Relaxed structures: Hf2ZrTiO8

Films of Hf2ZrTiO8 with (010) faces were cut to different thicknesses. Each has the bulk's composition, and bare surfaces. Indices refer to the conventional cell of the ordered crystal (Cmm2). On the tetragonal axes of the simpler crystal in which Ti and Zr aren't told apart, (010) is of the type {110}. The in-plane lattice was held at the bulk's, and all atoms relaxed.

Hf2ZrTiO8 (Cmm2), relaxed in PBE (GPAW):
{"group": "Cmm2", "cell": {"a": 6.815, "b": 6.833, "c": 6.365}, "sites": [["Hf", "2a", 0, 0, 0.0042], ["Hf", "2b", 0, 0.5, 0.7506], ["O", "4d", 0.1944, 0, 0.7505], ["O", "4d", 0.2041, 0, 0.2497], ["O", "4e", 0, 0.3093, 0.0116], ["O", "4e", 0, 0.31, 0.488], ["Ti", "2b", 0, 0.5, 0.2505], ["Zr", "2a", 0, 0, 0.4952]]}

The (010) surface of Hf2ZrTiO8 (Cmm2), 3.4 Å film, relaxed in PBE (GPAW):
12
Lattice="6.8146 0 0 0 6.3646 0 0 0 15.6073" pbc="T T F"
O 0 3.082 6.54
O 0 0.074 6.586
Hf 3.407 0.012 7.804
O 2.138 1.593 7.804
O 4.677 1.593 7.804
Ti 0 1.68 7.804
Zr 3.407 3.152 7.804
Hf 0 4.767 7.804
O 2.153 4.766 7.804
O 4.662 4.766 7.804
O 0 0.074 9.021
O 0 3.082 9.067

The (010) surface of Hf2ZrTiO8 (Cmm2), 6.8 Å film, relaxed in PBE (GPAW):
24
Lattice="6.8146 0 0 0 6.3646 0 0 0 19.0178" pbc="T T F"
O 0 0.114 6.376
O 0 3.063 6.395
Ti 0 1.579 7.411
Hf 0 4.776 7.491
O 2.112 4.782 7.634
O 4.703 4.782 7.634
O 2.078 1.584 7.703
O 4.737 1.584 7.703
Hf 3.407 0.015 8.069
Zr 3.407 3.166 8.067
O 0 3.22 9.032
O 0 6.341 9.008
O 3.407 3.22 9.985
O 3.407 6.341 10.009
Hf 0 0.015 10.949
Zr 0 3.166 10.951
O 1.33 1.584 11.315
O 5.485 1.584 11.315
O 1.295 4.782 11.384
O 5.519 4.782 11.384
Hf 3.407 4.776 11.527
Ti 3.407 1.579 11.607
O 3.407 0.114 12.642
O 3.407 3.063 12.623

The (010) surface of Hf2ZrTiO8 (Cmm2), 10.2 Å film, relaxed in PBE (GPAW):
36
Lattice="6.8146 0 0 0 6.3646 0 0 0 22.4283" pbc="T T F"
O 0 0.105 6.516
O 0 3.076 6.523
Ti 0 1.586 7.537
O 2.111 1.589 7.613
O 4.703 1.589 7.613
O 2.131 4.777 7.6
O 4.683 4.777 7.6
Hf 0 4.774 7.698
Hf 3.407 0.022 7.916
Zr 3.407 3.153 7.911
O 0 0.003 9.131
O 0 3.192 9.139
O 3.407 0.056 9.903
O 3.407 3.121 9.901
Hf 0 0.013 11.214
O 1.46 1.583 11.214
Ti 3.407 1.592 11.214
O 5.354 1.583 11.214
Zr 0 3.173 11.214
O 1.363 4.781 11.214
Hf 3.407 4.773 11.214
O 5.452 4.781 11.214
O 3.407 0.056 12.525
O 3.407 3.121 12.527
O 0 0.003 13.297
O 0 3.192 13.289
Hf 3.407 0.022 14.512
Zr 3.407 3.153 14.518
Hf 0 4.774 14.73
O 2.111 1.589 14.816
O 4.703 1.589 14.816
O 2.131 4.777 14.828
O 4.683 4.777 14.828
Ti 0 1.586 14.891
O 0 0.105 15.913
O 0 3.076 15.905
